Computed properties of Hf2TiP2O (I4/mmm)

Hf2TiP2O was modelled from Zr2TiN2O (I4/mmm; itself made from ZrN by substitution) by replacing Zr by Hf, then replacing N by P.

We optimised the atoms and lattice with plane-wave PBEsol in GPAW, keeping the symmetry. We then ran rev-vdW-DF2+U (VASP; U = 4.2 eV on Ti d) on the result. For comparison we relaxed it with the machine-learned potential SevenNet-0.

Computing times, on virtual CPUs of a shared server
Method | k-points | One run
PBEsol (GPAW) | 10×10×10 | 9.3 min on 8 CPUs
rev-vdW-DF2+U (VASP) | 10×10×10 | not given
r2SCAN (VASP) | 10×10×10 | not given
SevenNet-0 | n/a | under 1 s on 1 CPU
One run is the wall time to compute the 6-atom cell from scratch, at fixed geometry with those k-points, plus any analysis of its bands, orbitals and charges, which differs between methods.

A machine-learned potential finds that this structure, once disturbed, distorts and gains at least 69 meV per atom. The formation energy's elemental references include orthorhombic P. The density of states is a broadened average over interpolated bands, and can be 20% or more from the value at the Fermi level itself.

Formation energy (eV/atom): PBEsol gives −1.460, SevenNet-0 gives −1.536
Volume per atom (Å³): PBEsol gives 15.42, SevenNet-0 gives 16.05
Bulk modulus (GPa): SevenNet-0 gives 146
Density of states at E_F (states/eV per atom): PBEsol gives 0.72, rev-vdW-DF2+U gives 0.64

It has no band gap in PBEsol, and the states at the Fermi level are mainly Ti d and Hf d.

At 0 K, SevenNet-0 finds it unstable, with imaginary vibration in a supercell of 24 atoms (down to 99i cm⁻¹).

data_Hf2TiP2O
_symmetry_space_group_name_H-M 'I4/mmm'
_symmetry_Int_Tables_number 139
_cell_length_a 3.566
_cell_length_b 3.566
_cell_length_c 14.547
_cell_angle_alpha 90
_cell_angle_beta 90
_cell_angle_gamma 90
loop_
_atom_site_label
_atom_site_fract_x
_atom_site_fract_y
_atom_site_fract_z
P1 0 0 0.1696
O1 0 0 0.5
Ti1 0 0 0
Hf1 0 0 0.3566